Triclinic In4Ga2ScAlO12 from first principles

This crystal was derived from In2GaAlO6 (Cm; itself made from Ga2O3 by substitution) by replacing 50% of the Al by Sc in an ordered pattern.

The geometry is from r2SCAN (VASP, 520 eV cutoff). Single-point runs followed with the hybrid HSE06 (VASP).

Computing times, on virtual CPUs of a shared Intel Xeon server
Method | k-points | One run
r2SCAN (VASP) | 4×4×3 | 4.5 min on 8 CPUs
mBJ (VASP) | 4×4×3 | 11 min on 4 CPUs
HSE06 (VASP) | 2×2×2 | 7.6 min on 16 CPUs
One run is the wall time to compute the 20-atom cell from scratch, at fixed geometry with those k-points, plus any analysis of its bands, orbitals and charges, which differs between methods.

Band gap (eV): r2SCAN gives 2.28, HSE06 gives 3.25
Formation energy (eV/atom): r2SCAN gives −2.266
Volume per atom (Å³): r2SCAN gives 12.12
Harmonic-mean electron mass (m_e): r2SCAN gives 0.270

In r2SCAN the gap is indirect; the valence edge is mainly O p; the conduction edge is mainly In s and O s. mBJ in the program VASP disagrees on the harmonic-mean electron mass, giving 0.364 m_e.

At 0 K, the machine-learned potential MACE-MPA-0 finds no imaginary vibration in a supercell of 80 atoms.

The crystal is triclinic (P1). Its primitive cell in POSCAR format:
In4Ga2ScAlO12
1.0
-0.0111 -6.4027 0.0015
-6.1568 1.5898 0.2135
1.5922 3.2055 -6.2015
O Sc Al Ga In
12 1 1 2 4
Direct
0.6212 0.0421 0.7384
0.16 0.0412 0.7956
0.8678 0.9745 0.2401
0.3497 0.9445 0.2303
0.6368 0.6656 0.4286
0.1189 0.6517 0.4218
0.8721 0.3357 0.5342
0.329 0.3385 0.5293
0.6773 0.3256 0.1484
0.1345 0.3323 0.1463
0.8444 0.621 0.8893
0.3666 0.6216 0.9017
0.4755 0.2927 0.3056
0.9882 0.3072 0.3213
0.5565 0.8007 0.1971
0.0384 0.7878 0.1917
0.0159 0.6991 0.6744
0.5054 0.7018 0.663
0.967 0.2488 0.8194
0.4748 0.2676 0.8236